TiNi5 (Cmmm)

TiNi5 was derived from TiIr5 (Cmmm) by replacing Ir by Ni.

How was it computed?
Our DFT code relaxed the cell in r2SCAN, with our DFT code's soft PAW datasets, plane waves to 500 eV, Gaussian smearing of 0.1 eV. A copy was also relaxed with the hybrid HSE06 (our DFT code), PBEsol (our DFT code) and the machine-learned potential PET-OMat-S.

Computing times, on virtual CPUs of a shared AMD EPYC server
Method | k-points | One run
r2SCAN (our DFT code) | 10×10×9 | 58 s on 1 CPU
r2SCAN (VASP) | 10×10×9 | not given
PBEsol (our DFT code) | 10×10×9 | 41 s on 1 CPU
MN12-L (VASP) | 10×10×9 | not given
r2SCAN (our DFT code, second run) | 10×10×9 | 32 s on 1 CPU
HSE06 (our DFT code) | 8×8×7 | 39 s on 4 CPUs
HSE03 (our DFT code) | 8×8×7 | 38 s on 4 CPUs
PET-OMat-S | n/a | under 1 s on 1 CPU
One run is the wall time to compute the 6-atom cell from scratch, at fixed geometry with those k-points, plus any analysis of its bands, orbitals and charges, which differs between methods.

The properties listed below are for a state with no moment on Ni. HSE06 tends to make a metal's bands too wide and its moments too large, so a GGA is often nearer to measurement. The density of states is a broadened average over interpolated bands, and can be 20% or more from the value at the Fermi level itself.

Where are the atoms?
The crystal is orthorhombic, Cmmm (No. 65), with a = 3.528 Å, b = 10.572 Å, c = 3.562 Å. Its sites are Ti 2a (0, 0, 0); Ni 2c (0, 1/2, 1/2), 4i (0, 0.3329, 0), 4j (0, 0.1703, 1/2).

What is known of its stability?
At 0 K, r2SCAN finds no imaginary vibration at the zone centre.

What does the calculation predict?
Property | r2SCAN | HSE06 | PBEsol | PET-OMat-S
Formation energy (eV/atom) | −0.262 | −0.174 | −0.317 | −0.298
Volume per atom (Å³) | 11.07 | 11.06 | 10.97 | 11.38
Bulk modulus (GPa) | n/a | n/a | 220 | 193
Density of states at E_F (states/eV per atom) | 1.03 | 0.46 | 1.05 | n/a
Shear modulus (GPa) | n/a | n/a | 95 | 82
Debye temperature from elasticity (K) | n/a | n/a | 497 | 466
Highest phonon at Γ (cm⁻¹) | 282 | 277 | 282 | 273

It has no band gap in r2SCAN, and the states at the Fermi level are mainly Ni d. It has none in HSE06 or HSE03 either.